Relaxed structures: Ag7Cu2

Films of Ag7Cu2 were cut with (10-10) or (10-11) faces. Each has the bulk's composition, and bare surfaces. Indices refer to the conventional cell of the ordered crystal (P-3m1). On the cubic axes of the simpler crystal in which Cu and Ag aren't told apart, (10-10) is of the type {211}. The in-plane lattice was held at the bulk's, and all atoms relaxed.

Ag7Cu2 (P-3m1), relaxed in r2SCAN:
{"group": "P-3m1", "cell": {"a": 2.862, "c": 20.419}, "sites": [["Ag", "1a", 0, 0, 0], ["Ag", "2c", 0, 0, 0.3509], ["Ag", "2d", "1/3", "2/3", 0.1169], ["Ag", "2d", "1/3", "2/3", 0.7663], ["Cu", "2d", "1/3", "2/3", 0.455]]}

Ag7Cu2 (P-3m1), relaxed in PBEsol:
{"group": "P-3m1", "cell": {"a": 2.828, "c": 20.24}, "sites": [["Ag", "1a", 0, 0, 0], ["Ag", "2c", 0, 0, 0.3498], ["Ag", "2d", "1/3", "2/3", 0.1165], ["Ag", "2d", "1/3", "2/3", 0.767], ["Cu", "2d", "1/3", "2/3", 0.4543]]}

The (10-10) surface of Ag7Cu2 (P-3m1), 9.8 Å film, relaxed in r2SCAN:
36
Lattice="2.8618 0 0 0 20.4171 0 0 0 21.9813" pbc="T T F"
Ag 0 2.116 6.273
Ag 1.431 6.931 6.822
Ag 0 15.463 6.778
Ag 1.431 20.24 7.173
Cu 0 9.098 7.269
Ag 0 4.594 7.636
Ag 1.431 13.165 7.66
Ag 0 17.965 8.121
Cu 0 11.158 8.646
Ag 1.431 2.292 8.711
Cu 1.431 9.248 9.213
Ag 1.431 15.694 9.207
Ag 0 6.994 9.305
Ag 0 20.36 9.713
Ag 1.431 4.659 10.237
Ag 0 13.373 10.183
Ag 1.431 18.073 10.738
Cu 1.431 11.201 10.753
Ag 0 2.344 11.243
Cu 0 9.216 11.228
Ag 0 15.758 11.745
Ag 1.431 7.045 11.798
Ag 1.431 0.057 12.268
Ag 1.431 13.423 12.676
Ag 0 4.723 12.775
Cu 0 11.169 12.768
Cu 1.431 9.259 13.335
Ag 0 18.125 13.27
Ag 1.431 2.452 13.86
Ag 0 7.252 14.322
Ag 1.431 15.823 14.345
Cu 1.431 11.319 14.713
Ag 0 0.178 14.808
Ag 1.431 4.954 15.203
Ag 0 13.486 15.16
Ag 1.431 18.301 15.709

The (10-10) surface of Ag7Cu2 (P-3m1), 9.8 Å film, relaxed in PBEsol:
36
Lattice="2.8285 0 0 0 20.2399 0 0 0 21.9813" pbc="T T F"
Ag 0 2.11 6.35
Ag 0 15.362 6.799
Ag 1.414 6.86 6.911
Ag 1.414 20.078 7.231
Cu 0 9.027 7.27
Ag 0 4.552 7.717
Ag 1.414 13.085 7.664
Ag 0 17.821 8.152
Cu 0 11.08 8.628
Ag 1.414 2.27 8.76
Cu 1.414 9.166 9.219
Ag 1.414 15.566 9.202
Ag 0 6.93 9.362
Ag 0 20.188 9.733
Ag 0 13.27 10.156
Ag 1.414 4.615 10.273
Cu 1.414 11.115 10.742
Ag 1.414 17.917 10.723
Cu 0 9.125 11.239
Ag 0 2.323 11.258
Ag 0 15.625 11.708
Ag 1.414 6.97 11.826
Ag 1.414 0.052 12.248
Ag 1.414 13.31 12.62
Ag 0 4.674 12.779
Cu 0 11.074 12.763
Ag 0 17.97 13.222
Cu 1.414 9.16 13.353
Ag 1.414 2.419 13.829
Ag 0 7.155 14.317
Ag 1.414 15.688 14.264
Ag 0 0.162 14.75
Cu 1.414 11.213 14.712
Ag 0 13.379 15.07
Ag 1.414 4.878 15.182
Ag 1.414 18.13 15.631

The (10-11) surface of Ag7Cu2 (P-3m1), 9.7 Å film, relaxed in r2SCAN:
36
Lattice="2.8618 0 0 -1.4309 20.567 0 0 0 22.4828" pbc="T T F"
Ag 0 2.577 6.415
Ag 1.431 7.529 6.79
Ag 1.431 16.095 7.332
Ag 1.431 0.334 7.442
Ag 0 5.136 7.6
Cu 0 11.379 7.822
Ag 0 13.863 8.402
Ag 1.431 18.682 8.504
Cu 1.431 9.599 8.554
Ag 1.431 2.895 8.827
Ag 0 7.508 9.191
Ag 0 16.477 9.728
Cu 1.431 11.834 9.761
Ag 0 0.621 9.956
Ag 1.431 5.292 10.256
Cu 0 9.943 10.617
Ag 1.431 14.211 10.884
Ag 0 18.978 11.101
Ag 0 3.073 11.382
Ag 1.431 7.84 11.598
Cu 0 12.108 11.866
Ag 1.431 16.759 12.227
Ag 1.431 0.864 12.527
Cu 1.431 10.217 12.722
Ag 0 5.574 12.755
Ag 0 14.544 13.292
Ag 1.431 19.156 13.656
Cu 1.431 12.452 13.928
Ag 1.431 3.369 13.978
Ag 0 8.188 14.081
Cu 0 10.672 14.661
Ag 0 16.915 14.883
Ag 0 1.15 15.041
Ag 1.431 5.956 15.151
Ag 1.431 14.522 15.692
Ag 0 19.474 16.068

The (10-11) surface of Ag7Cu2 (P-3m1), 9.7 Å film, relaxed in PBEsol:
36
Lattice="2.8285 0 0 -1.4143 20.3876 0 0 0 22.4828" pbc="T T F"
Ag 0 2.55 6.481
Ag 1.414 7.432 6.839
Ag 1.414 15.968 7.373
Ag 1.414 0.332 7.501
Ag 0 5.08 7.667
Cu 0 11.3 7.795
Ag 0 13.757 8.427
Cu 1.414 9.519 8.546
Ag 1.414 18.52 8.549
Ag 1.414 2.861 8.867
Ag 0 7.446 9.218
Cu 1.414 11.742 9.747
Ag 0 16.334 9.746
Ag 0 0.612 9.979
Ag 1.414 5.248 10.266
Cu 0 9.85 10.622
Ag 1.414 14.095 10.88
Ag 0 18.808 11.102
Ag 0 3.051 11.381
Ag 1.414 7.764 11.603
Cu 0 12.009 11.86
Ag 1.414 16.611 12.217
Ag 1.414 0.859 12.504
Ag 0 5.525 12.737
Cu 1.414 10.117 12.735
Ag 0 14.412 13.265
Ag 1.414 18.998 13.616
Ag 1.414 3.339 13.934
Cu 1.414 12.34 13.937
Ag 0 8.102 14.056
Cu 0 10.559 14.687
Ag 0 16.779 14.816
Ag 0 1.139 14.982
Ag 1.414 5.891 15.11
Ag 1.414 14.426 15.644
Ag 0 19.309 16.001
